Relaxed structures from a DFT study of Si on As's site in InAs (F-43m)

They can include metastable forms, forms that only their symmetry keeps from distorting, and reference structures, such as a clean host or a free molecule. Many lattices were held, and may come from another functional.

A supercell with the defect (31 As, 32 In and 1 Si atoms, charge -1), relaxed in r2SCAN:
64
Lattice="0 12.2627 0 -12.2627 0 0 0 0 12.2627" pbc="T T T"
In -12.216 0.047 0.048
In -6.145 0 0.002
In -9.246 3.017 0.049
In -3.054 3.065 0.001
In -6.132 6.13 0.005
In 0 6.119 0.002
In -9.198 9.209 0.001
In -3.066 9.197 0.006
Si -10.729 1.533 1.531
As -4.597 1.534 1.533
As -7.664 4.599 1.517
As -1.531 4.599 1.547
As -10.729 7.666 1.533
As -4.598 7.665 1.532
As -7.664 10.732 1.548
As -1.531 10.731 1.517
In -9.247 0.048 3.018
In -12.215 3.016 3.018
In -3.053 -0.001 3.067
In -6.145 3.065 3.067
In -9.198 6.118 3.067
In -3.066 6.13 3.061
In -6.133 9.197 3.062
In -0.001 9.209 3.067
As -7.664 1.518 4.597
As -1.531 1.549 4.597
As -10.744 4.599 4.597
As -4.598 4.598 4.597
As -7.664 7.665 4.597
As -1.531 7.665 4.596
As -10.714 10.732 4.598
As -4.597 10.732 4.596
In -6.132 0.004 6.132
In 0 0 6.12
In -9.198 3.065 6.12
In -3.066 3.06 6.132
In -12.259 6.131 6.132
In -6.134 6.128 6.13
In -9.202 9.197 6.132
In -3.065 9.198 6.13
As -10.729 1.534 7.664
As -4.597 1.534 7.663
As -7.664 4.598 7.663
As -1.531 4.598 7.664
As -10.729 7.665 7.663
As -4.598 7.665 7.664
As -7.664 10.732 7.664
As -1.531 10.732 7.663
In -9.198 0 9.211
In -3.066 0.004 9.198
In -6.132 3.06 9.198
In 0 3.065 9.211
In -9.203 6.13 9.198
In -3.064 6.128 9.2
In -12.259 9.197 9.198
In -6.135 9.198 9.2
As -7.664 1.549 10.73
As -1.531 1.519 10.729
As -10.714 4.599 10.73
As -4.597 4.598 10.73
As -7.665 7.665 10.73
As -1.531 7.665 10.73
As -10.744 10.731 10.729
As -4.598 10.732 10.731

A supercell with the defect (107 As, 108 In and 1 Si atoms, charge -1), relaxed in r2SCAN:
216
Lattice="0 18.3941 0 -18.3941 0 0 0 0 18.3941" pbc="T T T"
In -18.345 0.049 0.044
In -6.125 0.003 0.003
In -15.377 3.017 0.049
In -9.204 3.062 0.004
In -3.047 3.067 -0.001
In -12.264 6.13 0.008
In -6.131 6.13 0
In -0.003 6.112 -0.002
In -15.332 9.19 0.004
In -9.196 9.198 0.001
In -3.064 9.196 0
In -18.391 12.269 0.002
In -12.264 12.264 0
In -6.132 12.262 0
In -15.327 15.347 -0.002
In -9.198 15.33 -0.001
In -3.065 15.329 0.006
Si -16.863 1.531 1.534
As -10.741 1.532 1.533
As -4.589 1.533 1.533
As -13.797 4.597 1.518
As -7.665 4.596 1.533
As -16.862 7.653 1.533
As -10.727 7.668 1.534
As -4.604 7.669 1.533
As -13.798 10.729 1.533
As -7.664 10.73 1.533
As -1.531 10.73 1.533
As -16.861 13.805 1.533
As -10.725 13.79 1.533
As -4.602 13.792 1.533
As -13.795 16.859 1.55
As -7.664 16.863 1.533
As -1.532 16.862 1.514
As -1.535 4.599 1.55
In -15.373 0.049 3.016
In -18.345 3.02 3.016
In -9.203 0.003 3.062
In -3.044 0 3.065
In -12.281 3.067 3.068
In -6.125 3.063 3.063
In -15.327 6.113 3.068
In -9.198 6.13 3.066
In -3.066 6.132 3.06
In -18.391 9.191 3.062
In -12.264 9.196 3.066
In -6.132 9.199 3.066
In -15.331 12.269 3.063
In -9.195 12.262 3.066
In -3.063 12.265 3.066
In -12.261 15.328 3.059
In -6.129 15.331 3.066
In 0 15.35 3.065
As -13.795 1.516 4.601
As -7.664 1.533 4.597
As -1.532 1.551 4.597
As -16.879 4.599 4.601
As -10.732 4.596 4.597
As -4.598 4.599 4.6
As -13.798 7.662 4.597
As -7.664 7.664 4.599
As -1.534 7.664 4.599
As -16.861 10.73 4.597
As -10.73 10.73 4.599
As -4.598 10.731 4.599
As -13.795 13.796 4.6
As -7.663 13.796 4.599
As -1.529 13.799 4.595
As -16.843 16.862 4.597
As -10.73 16.86 4.6
As -4.595 16.864 4.595
In -12.262 0.006 6.132
In -6.129 0 6.129
In 0 -0.001 6.11
In -15.327 3.067 6.113
In -9.198 3.066 6.13
In -3.065 3.06 6.131
In -18.388 6.132 6.132
In -12.265 6.13 6.129
In -6.13 6.13 6.13
In -15.328 9.196 6.13
In -9.198 9.197 6.131
In -3.063 9.197 6.129
In -12.264 12.264 6.13
In -6.13 12.264 6.131
In 0 12.265 6.129
In -15.334 15.329 6.13
In -9.197 15.331 6.129
In -3.063 15.331 6.129
As -16.862 1.532 7.654
As -10.725 1.533 7.669
As -4.602 1.533 7.668
As -13.798 4.596 7.663
As -7.664 4.599 7.665
As -1.534 4.599 7.664
As -16.861 7.669 7.669
As -10.731 7.664 7.664
As -4.598 7.664 7.664
As -13.795 10.73 7.665
As -7.664 10.73 7.664
As -1.533 10.731 7.664
As -16.861 13.792 7.668
As -10.73 13.796 7.664
As -4.597 13.797 7.663
As -13.795 16.86 7.664
As -7.663 16.861 7.664
As -1.53 16.864 7.661
In -15.331 0.003 9.19
In -9.195 0 9.198
In -3.063 0 9.195
In -18.391 3.063 9.19
In -12.264 3.066 9.196
In -6.132 3.066 9.198
In -15.328 6.13 9.196
In -9.198 6.131 9.197
In -3.064 6.13 9.196
In -12.263 9.196 9.197
In -6.13 9.197 9.196
In 0 9.199 9.198
In -15.328 12.262 9.198
In -9.197 12.264 9.196
In -3.065 12.264 9.196
In -12.264 15.33 9.196
In -6.13 15.329 9.196
In 0 15.331 9.195
As -13.798 1.533 10.73
As -7.664 1.533 10.73
As -1.531 1.533 10.73
As -16.862 4.596 10.73
As -10.73 4.599 10.731
As -4.599 4.599 10.73
As -13.795 7.664 10.731
As -7.664 7.664 10.73
As -1.533 7.664 10.73
As -16.861 10.73 10.73
As -10.73 10.73 10.73
As -4.598 10.73 10.73
As -13.795 13.795 10.73
As -7.664 13.796 10.73
As -1.533 13.796 10.729
As -16.861 16.863 10.73
As -10.73 16.861 10.73
As -4.598 16.861 10.729
In -18.391 0.003 12.268
In -12.264 0 12.264
In -6.132 0 12.261
In -15.332 3.062 12.27
In -9.196 3.065 12.262
In -3.064 3.067 12.264
In -12.265 6.129 12.265
In -6.131 6.131 12.264
In -0.001 6.13 12.264
In -15.329 9.198 12.262
In -9.198 9.196 12.264
In -3.065 9.197 12.263
In -12.263 12.263 12.264
In -6.13 12.264 12.263
In 0 12.262 12.261
In -15.328 15.33 12.264
In -9.198 15.329 12.263
In -3.064 15.331 12.263
As -16.862 1.532 13.806
As -10.727 1.532 13.792
As -4.604 1.533 13.791
As -13.796 4.598 13.798
As -7.665 4.599 13.796
As -1.531 4.597 13.798
As -16.862 7.668 13.792
As -10.731 7.663 13.797
As -4.599 7.664 13.796
As -13.795 10.729 13.796
As -7.664 10.73 13.796
As -1.533 10.73 13.796
As -16.861 13.79 13.791
As -10.731 13.796 13.796
As -4.598 13.796 13.796
As -13.798 16.863 13.797
As -7.664 16.861 13.795
As -1.534 16.86 13.796
In -9.198 0 15.33
In -3.067 0.006 15.327
In -12.264 3.058 15.33
In -6.131 3.066 15.33
In -0.003 3.067 15.347
In -15.336 6.13 15.33
In -9.199 6.129 15.331
In -3.064 6.13 15.33
In -12.265 9.195 15.331
In -6.131 9.197 15.329
In -0.001 9.196 15.33
In -15.328 12.264 15.33
In -9.198 12.263 15.329
In -3.064 12.264 15.33
In -18.388 15.328 15.327
In -12.265 15.33 15.33
In -6.13 15.33 15.33
In -15.328 18.392 15.347
As -13.797 1.548 16.862
As -7.665 1.533 16.864
As -1.535 1.516 16.86
As -16.846 4.597 16.862
As -10.732 4.598 16.862
As -4.597 4.596 16.864
As -13.796 7.662 16.862
As -7.665 7.664 16.861
As -1.531 7.663 16.863
As -16.861 10.729 16.864
As -10.73 10.729 16.861
As -4.599 10.73 16.861
As -13.798 13.797 16.864
As -7.664 13.795 16.861
As -1.534 13.796 16.86
As -16.879 16.859 16.86
As -10.732 16.863 16.863
As -4.598 16.86 16.86
In -12.282 18.391 18.392

A supercell with the defect (31 As, 32 In and 1 Si atoms, charge -1), relaxed in HSE06 with r2SCAN's correction to the forces for the k-mesh:
64
Lattice="0 12.2189 0 -12.2189 0 0 0 0 12.2189" pbc="T T T"
In -12.172 0.047 0.048
In -6.123 0 0.002
In -9.213 3.006 0.049
In -3.042 3.054 0.001
In -6.111 6.108 0.005
In 0 6.098 0.002
In -9.165 9.177 0.002
In -3.055 9.164 0.005
Si -10.692 1.527 1.526
As -4.581 1.528 1.527
As -7.636 4.583 1.512
As -1.526 4.582 1.541
As -10.691 7.639 1.528
As -4.582 7.637 1.526
As -7.637 10.693 1.542
As -1.526 10.693 1.512
In -9.213 0.048 3.007
In -12.171 3.006 3.007
In -3.055 6.108 3.049
In -3.041 0 3.056
In -6.123 3.054 3.056
In -9.165 6.096 3.055
In -6.111 9.164 3.05
In -0.001 9.178 3.057
As -7.637 1.513 4.581
As -1.525 1.543 4.581
As -10.706 4.582 4.581
As -4.581 4.581 4.58
As -7.637 7.637 4.58
As -1.526 7.637 4.58
As -10.676 10.693 4.582
As -4.581 10.693 4.58
In -6.11 0.004 6.109
In 0 0 6.099
In -3.055 3.049 6.109
In -9.166 3.053 6.097
In -12.214 6.109 6.109
In -6.112 6.106 6.107
In -9.169 9.164 6.11
In -3.053 9.166 6.107
As -10.691 1.528 7.638
As -4.581 1.528 7.636
As -7.637 4.581 7.635
As -1.525 4.581 7.636
As -10.691 7.637 7.636
As -4.581 7.637 7.636
As -7.637 10.694 7.637
As -1.526 10.693 7.636
In -9.165 0 9.179
In -3.055 0.004 9.165
In -6.111 3.049 9.165
In 0 3.055 9.179
In -9.169 6.108 9.165
In -3.054 6.106 9.166
In -12.215 9.164 9.165
In -6.112 9.165 9.167
As -7.636 1.543 10.692
As -1.527 1.514 10.691
As -10.676 4.583 10.692
As -4.581 4.581 10.692
As -7.638 7.638 10.692
As -1.526 7.637 10.692
As -10.705 10.692 10.691
As -4.582 10.694 10.692

A supercell with the defect (31 As, 32 In and 1 Si atoms, charge -1), relaxed in PBEsol with r2SCAN's correction to the forces for the k-mesh:
64
Lattice="0 12.2452 0 -12.2452 0 0 0 0 12.2452" pbc="T T T"
In -12.198 0.047 0.045
In -6.136 0 0.002
In -9.232 3.013 0.05
In -3.049 3.06 0.002
In -6.124 6.122 0.003
In 0 6.11 0.002
In -9.185 9.197 0.003
In -3.062 9.184 0.006
Si -10.715 1.53 1.528
As -4.591 1.531 1.532
As -7.654 4.591 1.514
As -1.528 4.591 1.546
As -10.714 7.654 1.532
As -4.592 7.653 1.53
As -7.655 10.717 1.548
As -1.527 10.718 1.513
In -9.231 0.05 3.012
In -12.196 3.015 3.012
In -3.045 0.001 3.062
In -6.137 3.061 3.063
In -9.185 6.108 3.063
In -3.062 6.122 3.057
In -6.123 9.183 3.059
In 0.001 9.2 3.063
As -7.654 1.515 4.59
As -1.526 1.55 4.589
As -10.731 4.591 4.591
As -4.591 4.591 4.59
As -7.655 7.653 4.59
As -1.528 7.656 4.588
As -10.695 10.719 4.59
As -4.589 10.717 4.588
In -12.244 0.001 6.11
In -6.123 0.002 6.122
In -9.186 3.059 6.11
In -3.062 3.056 6.123
In -12.243 6.123 6.123
In -6.125 6.12 6.121
In -9.189 9.183 6.124
In -3.061 9.185 6.121
As -1.528 10.717 7.65
As -10.714 1.531 7.655
As -4.592 1.53 7.652
As -7.655 4.591 7.652
As -1.528 4.59 7.653
As -10.715 7.654 7.653
As -4.591 7.653 7.653
As -7.654 10.717 7.653
In -9.184 -0.001 9.199
In -3.062 0.003 9.184
In -6.124 3.056 9.184
In 0 3.062 9.199
In -9.189 6.122 9.184
In -3.06 6.119 9.187
In -12.244 9.183 9.184
In -6.125 9.185 9.186
As -7.655 1.548 10.717
As -1.529 1.515 10.715
As -10.697 4.592 10.717
As -4.591 4.59 10.715
As -7.655 7.655 10.715
As -1.529 7.653 10.716
As -10.731 10.715 10.716
As -4.592 10.717 10.716
